Relaxed structures: InGaSb2

One point defect at a time was put into InGaSb2: In vacancy (10-fold site); Sb vacancy (next to 4 In and 2 Sb). The perfect cell has 32 atoms. Its lattice was held, and the atoms relaxed.

InGaSb2 (Cm), relaxed in PBEsol:
{"group": "Cm", "cell": {"a": 6.441, "b": 5.653, "c": 10.906, "beta": 92.32}, "sites": [["Ga", "2a", 0.0496, 0, 0.5429], ["Ga", "2a", 0.3041, 0.5, 0.3225], ["In", "2a", 0.0712, 0.5, 0.0793], ["In", "2a", 0.3251, 0, 0.8076], ["Sb", "2a", 0.0045, 0, 0.998], ["Sb", "2a", 0.2317, 0, 0.2588], ["Sb", "2a", 0.2732, 0.5, 0.739], ["Sb", "2a", 0.4905, 0, 0.5019]]}

A neutral In vacancy (10-fold site) in InGaSb2 (Cm), 32-atom cell, relaxed in PBEsol:
31
Lattice="6.4396 5.6533 0.1305 -6.4396 5.6533 -0.1305 0.2203 5.6533 10.9038" pbc="T T T"
Sb 3.205 2.856 0.102
Sb 3.205 8.451 0.102
Sb -6.152 5.653 0.154
In -1.065 2.859 2.066
In -1.065 8.448 2.066
In 2.014 5.653 2.281
Sb -4.576 8.415 2.673
Sb -1.578 5.653 2.826
Sb 1.864 8.545 2.804
Sb -1.387 11.307 2.757
Ga 0.329 5.653 4.875
Ga -2.832 8.506 4.897
Ga 0.409 11.307 4.9
Ga 3.607 8.454 5.027
Sb 0.022 8.469 5.432
Sb 3.236 11.307 5.41
Sb 3.203 5.653 5.563
Sb 6.462 8.491 5.563
Ga -1.099 5.653 7.311
Ga -4.356 8.454 7.296
Ga -1.027 11.307 7.334
Ga 2.084 8.506 7.426
Sb -1.577 8.536 8.008
Sb 1.682 5.653 8.11
Sb 4.862 8.424 8.139
Sb 1.701 11.307 8.208
In 0.61 8.422 10.044
In 0.61 14.192 10.044
In -2.611 11.307 10.149
In 4.169 11.307 10.162
Sb 0.312 11.307 10.855

A neutral Sb vacancy (next to 4 In and 2 Sb) in InGaSb2 (Cm), 32-atom cell, relaxed in PBEsol:
31
Lattice="6.4396 5.6533 0.1305 -6.4396 5.6533 -0.1305 0.2203 5.6533 10.9038" pbc="T T T"
In -4.864 5.653 1.62
In -1.092 2.849 2.008
In -1.092 8.458 2.008
In 2.051 5.653 2.068
Sb -4.568 8.453 2.743
Sb -1.485 5.653 2.83
Sb -1.415 11.307 2.797
Sb 1.871 8.507 2.873
Ga 0.362 5.653 4.952
Ga -2.797 8.506 4.958
Ga 3.643 8.454 5.088
Ga 0.379 11.307 5.06
Sb -3.177 5.653 5.23
Sb 0.049 2.84 5.36
Sb 0.049 8.467 5.36
Sb 3.203 5.653 5.593
Ga -4.417 8.46 7.329
Ga -1.177 5.653 7.396
Ga 2.022 8.5 7.459
Ga -1.077 11.307 7.498
Sb -1.623 8.47 8.021
Sb 1.644 5.653 8.14
Sb 4.816 8.49 8.152
Sb 1.69 11.307 8.187
In 0.591 8.309 10.128
In 0.591 14.304 10.128
In -2.662 11.307 10.154
In 5.196 11.307 10.615
Sb 0.295 11.307 10.744
Sb 3.457 8.626 10.88
Sb 3.457 13.988 10.88
